Relaxed structures: Sr2Mg3Ag2

In Sr2Mg3Ag2, one Mg atom in 12 (next to 4 Ag and 2 Mg) was replaced by Al, Zn or Au. All runs used one cell of 28 atoms, in which the atoms and the lattice relaxed.

Sr2Mg3Ag2 (C2/m), relaxed in r2SCAN (VASP):
{"group": "C2/m", "cell": {"a": 11.483, "b": 4.601, "c": 8.098, "beta": 116.26}, "sites": [["Ag", "4i", 0.1372, 0.5, 0.2049], ["Mg", "2a", 0, 0, 0], ["Mg", "4i", 0.1443, 0, 0.4338], ["Sr", "4i", 0.138, 0.5, 0.7749]]}

Sr2Mg3Ag2 (C2/m), relaxed in PBEsol (VASP):
{"group": "C2/m", "cell": {"a": 11.292, "b": 4.563, "c": 7.992, "beta": 115.74}, "sites": [["Ag", "4i", 0.1372, 0.5, 0.2048], ["Mg", "2a", 0, 0, 0], ["Mg", "4i", 0.1407, 0, 0.4356], ["Sr", "4i", 0.1399, 0.5, 0.7764]]}

Al substituting for Mg (next to 4 Ag and 2 Mg) in Sr2Mg3Ag2 (C2/m), 1 in 12, relaxed in r2SCAN (VASP):
{"group": "C2/m", "cell": {"a": 16.168, "b": 9.135, "c": 11.534, "beta": 117.09}, "sites": [["Ag", "4i", 0.1032, 0, 0.6338], ["Ag", "4i", 0.1057, 0.5, 0.6413], ["Ag", "8j", 0.0964, 0.244, 0.13], ["Al", "2a", 0, 0, 0], ["Mg", "2b", 0, 0.5, 0], ["Mg", "4h", 0, 0.2512, 0.5], ["Mg", "4i", 0.2124, 0, 0.1398], ["Mg", "4i", 0.2135, 0.5, 0.1448], ["Mg", "8j", 0.2193, 0.2497, 0.6462], ["Sr", "4i", 0.1104, 0, 0.3579], ["Sr", "4i", 0.1117, 0.5, 0.3623], ["Sr", "8j", 0.1132, 0.2452, 0.8616]]}

Al substituting for Mg (next to 4 Ag and 2 Mg) in Sr2Mg3Ag2 (C2/m), 1 in 12, relaxed in PBEsol (VASP):
{"group": "C2/m", "cell": {"a": 15.97, "b": 9.058, "c": 11.337, "beta": 116.53}, "sites": [["Ag", "4i", 0.103, 0, 0.6337], ["Ag", "4i", 0.1055, 0.5, 0.6409], ["Ag", "8j", 0.0966, 0.2439, 0.1303], ["Al", "2a", 0, 0, 0], ["Mg", "2b", 0, 0.5, 0], ["Mg", "4h", 0, 0.2515, 0.5], ["Mg", "4i", 0.2139, 0, 0.1363], ["Mg", "4i", 0.2146, 0.5, 0.1411], ["Mg", "8j", 0.2202, 0.2499, 0.6426], ["Sr", "4i", 0.1094, 0, 0.356], ["Sr", "4i", 0.1107, 0.5, 0.3597], ["Sr", "8j", 0.1124, 0.2451, 0.8598]]}

Zn substituting for Mg (next to 4 Ag and 2 Mg) in Sr2Mg3Ag2 (C2/m), 1 in 12, relaxed in r2SCAN (VASP):
{"group": "C2/m", "cell": {"a": 16.124, "b": 9.158, "c": 11.475, "beta": 116.79}, "sites": [["Ag", "4i", 0.1035, 0, 0.6363], ["Ag", "4i", 0.1047, 0.5, 0.6395], ["Ag", "8j", 0.0971, 0.2448, 0.1308], ["Mg", "2b", 0, 0.5, 0], ["Mg", "4h", 0, 0.2506, 0.5], ["Mg", "4i", 0.2123, 0, 0.1401], ["Mg", "4i", 0.2145, 0.5, 0.1434], ["Mg", "8j", 0.219, 0.2502, 0.6459], ["Sr", "4i", 0.1107, 0, 0.3584], ["Sr", "4i", 0.1119, 0.5, 0.3613], ["Sr", "8j", 0.113, 0.2472, 0.8622], ["Zn", "2a", 0, 0, 0]]}

Zn substituting for Mg (next to 4 Ag and 2 Mg) in Sr2Mg3Ag2 (C2/m), 1 in 12, relaxed in PBEsol (VASP):
{"group": "C2/m", "cell": {"a": 15.917, "b": 9.081, "c": 11.279, "beta": 116.27}, "sites": [["Ag", "4i", 0.1034, 0, 0.6355], ["Ag", "4i", 0.1048, 0.5, 0.6396], ["Ag", "8j", 0.0969, 0.2446, 0.1305], ["Mg", "2b", 0, 0.5, 0], ["Mg", "4h", 0, 0.251, 0.5], ["Mg", "4i", 0.2132, 0, 0.1364], ["Mg", "4i", 0.2153, 0.5, 0.1401], ["Mg", "8j", 0.2201, 0.2502, 0.6423], ["Sr", "4i", 0.1097, 0, 0.3559], ["Sr", "4i", 0.111, 0.5, 0.3591], ["Sr", "8j", 0.1124, 0.2469, 0.8603], ["Zn", "2a", 0, 0, 0]]}

Au substituting for Mg (next to 4 Ag and 2 Mg) in Sr2Mg3Ag2 (C2/m), 1 in 12, relaxed in r2SCAN (VASP):
{"group": "C2/m", "cell": {"a": 15.984, "b": 9.227, "c": 11.362, "beta": 115.93}, "sites": [["Ag", "4i", 0.1022, 0, 0.6342], ["Ag", "4i", 0.1063, 0.5, 0.6427], ["Ag", "8j", 0.1027, 0.2521, 0.1375], ["Au", "2a", 0, 0, 0], ["Mg", "2b", 0, 0.5, 0], ["Mg", "4h", 0, 0.2521, 0.5], ["Mg", "4i", 0.2106, 0, 0.1362], ["Mg", "4i", 0.2169, 0.5, 0.1426], ["Mg", "8j", 0.2171, 0.2493, 0.6435], ["Sr", "4i", 0.1096, 0, 0.3537], ["Sr", "4i", 0.1127, 0.5, 0.3624], ["Sr", "8j", 0.1107, 0.2447, 0.8632]]}

Au substituting for Mg (next to 4 Ag and 2 Mg) in Sr2Mg3Ag2 (C2/m), 1 in 12, relaxed in PBEsol (VASP):
{"group": "C2/m", "cell": {"a": 15.79, "b": 9.148, "c": 11.194, "beta": 115.61}, "sites": [["Ag", "4i", 0.1017, 0, 0.6328], ["Ag", "4i", 0.107, 0.5, 0.6435], ["Ag", "8j", 0.1018, 0.2516, 0.1366], ["Au", "2a", 0, 0, 0], ["Mg", "2b", 0, 0.5, 0], ["Mg", "4h", 0, 0.2531, 0.5], ["Mg", "4i", 0.2107, 0, 0.1323], ["Mg", "4i", 0.2174, 0.5, 0.1401], ["Mg", "8j", 0.2184, 0.2491, 0.64], ["Sr", "4i", 0.1083, 0, 0.351], ["Sr", "4i", 0.1116, 0.5, 0.3605], ["Sr", "8j", 0.1105, 0.2446, 0.8612]]}
